Relaxed structures: In15SnSb12As4

A second Sn atom was put on In sites at different distances from the first, in Sn-doped In4Sb3As. All runs used one cell of 32 atoms, in which the atoms and the lattice relaxed.

In15SnSb12As4 (R3m), relaxed in PBE:
{"group": "R3m", "cell": {"a": 18.525, "c": 11.313}, "sites": [["As", "3a", 0, 0, 0.2505], ["As", "9b", 0.1672, 0.3345, 0.5835], ["In", "9b", 0.0813, 0.1626, 0.1708], ["In", "9b", 0.1667, 0.3334, 0.8257], ["In", "9b", 0.1709, 0.0855, 0.8378], ["In", "18c", 0.0077, 0.2545, 0.5012], ["Sb", "9b", 0.0834, 0.1668, 0.9175], ["Sb", "9b", 0.1684, 0.0842, 0.5826], ["Sb", "18c", 0.0004, 0.2508, 0.2492], ["Sn", "3a", 0, 0, 0.4933]]}

In7SnSb6As2 (Fmm2), close pair, spin-polarized, relaxed in PBE:
{"group": "Fmm2", "cell": {"a": 18.482, "b": 18.687, "c": 13.084}, "sites": [["As", "4a", 0, 0, 0.499], ["As", "4a", 0, 0, 0.9981], ["As", "8b", 0.25, 0.25, 0.4992], ["In", "8c", 0, 0.1187, 0.3773], ["In", "8d", 0.1191, 0, 0.6214], ["In", "8d", 0.1215, 0, 0.1211], ["In", "16e", 0.13, 0.2484, 0.1206], ["In", "16e", 0.2495, 0.1289, 0.3812], ["Sb", "8c", 0, 0.2458, 0.5002], ["Sb", "8d", 0.2491, 0, 0.501], ["Sb", "16e", 0.1255, 0.126, 0.7492], ["Sb", "16e", 0.1255, 0.1245, 0.2494], ["Sn", "8c", 0, 0.124, 0.8807]]}

In7SnSb6As2 (Cm), far pair, relaxed in PBE:
{"group": "Cm", "cell": {"a": 13.102, "b": 18.495, "c": 11.369, "beta": 124.89}, "sites": [["As", "2a", 0.2516, 0, 0.254], ["As", "2a", 0.2517, 0.5, 0.2541], ["As", "4b", 0.4989, 0.25, 0.7492], ["In", "2a", 0.2471, 0, 0.4919], ["In", "2a", 0.2472, 0.5, 0.492], ["In", "4b", 0.0027, 0.25, 0.9917], ["In", "4b", 0.1199, 0.13, 0.7491], ["In", "4b", 0.1199, 0.3701, 0.7491], ["In", "4b", 0.2588, 0.25, 0.5075], ["In", "4b", 0.3725, 0.1206, 0.2523], ["In", "4b", 0.3726, 0.3794, 0.2524], ["Sb", "2a", 0.4973, 0, 0.7455], ["Sb", "2a", 0.4974, 0.5, 0.7456], ["Sb", "4b", 0.125, 0.3744, 0.5005], ["Sb", "4b", 0.1251, 0.1256, 0.5006], ["Sb", "4b", 0.2504, 0.25, 0.249], ["Sb", "4b", 0.3738, 0.1253, 0.9995], ["Sb", "4b", 0.3738, 0.3747, 0.9996], ["Sn", "2a", 0.0105, 0, 0.0078], ["Sn", "2a", 0.0105, 0.5, 0.0079]]}

In4Sb3As (R3m), relaxed in PBE:
{"group": "R3m", "cell": {"a": 9.235, "c": 11.305}, "sites": [["As", "3a", 0, 0, 0.75], ["In", "3a", 0, 0, 0.9915], ["In", "9b", 0.1724, 0.3448, 0.3362], ["Sb", "9b", 0.1667, 0.3333, 0.0833]]}
